Relaxed structures: Zr2PdSi2

The crystal structure of Zr2PdSi2 was changed from C2/m to P4/mbm or Immm. The composition was held, and the atoms and the lattice relaxed within each structure's symmetry.

Zr2PdSi2 (C2/m), relaxed in PBEsol (Quantum ESPRESSO):
{"group": "C2/m", "cell": {"a": 10.203, "b": 3.919, "c": 9.484, "beta": 118.09}, "sites": [["Pd", "4i", 0.2187, 0.5, 0.8638], ["Si", "4i", 0.0237, 0.5, 0.3871], ["Si", "4i", 0.1307, 0.5, 0.0682], ["Zr", "4i", 0.0105, 0, 0.1831], ["Zr", "4i", 0.1898, 0, 0.6016]]}

Zr2PdSi2 (C2/m), relaxed in SOGGA (VASP):
{"group": "C2/m", "cell": {"a": 10.183, "b": 3.91, "c": 9.46, "beta": 118.09}, "sites": [["Pd", "4i", 0.2189, 0.5, 0.8645], ["Si", "4i", 0.0232, 0.5, 0.3866], ["Si", "4i", 0.1308, 0.5, 0.0683], ["Zr", "4i", 0.0104, 0, 0.1827], ["Zr", "4i", 0.1895, 0, 0.6019]]}

Zr2PdSi2 (P4/mbm), relaxed in PBEsol (Quantum ESPRESSO):
{"group": "P4/mbm", "cell": {"a": 6.418, "c": 4.028}, "sites": [["Pd", "2b", 0, 0, 0.5], ["Si", "4h", 0.1301, 0.3699, 0.5], ["Zr", "4g", 0.1722, 0.6722, 0]]}

Zr2PdSi2 (P4/mbm), relaxed in SOGGA (VASP):
{"group": "P4/mbm", "cell": {"a": 6.397, "c": 4.025}, "sites": [["Pd", "2b", 0, 0, 0.5], ["Si", "4h", 0.1304, 0.3696, 0.5], ["Zr", "4g", 0.172, 0.672, 0]]}

Zr2PdSi2 (Immm), relaxed in SOGGA (VASP):
{"group": "Immm", "cell": {"a": 3.784, "b": 5.349, "c": 8.167}, "sites": [["Pd", "2b", 0, 0.5, 0.5], ["Si", "4g", 0, 0.2795, 0], ["Zr", "4i", 0, 0, 0.296]]}
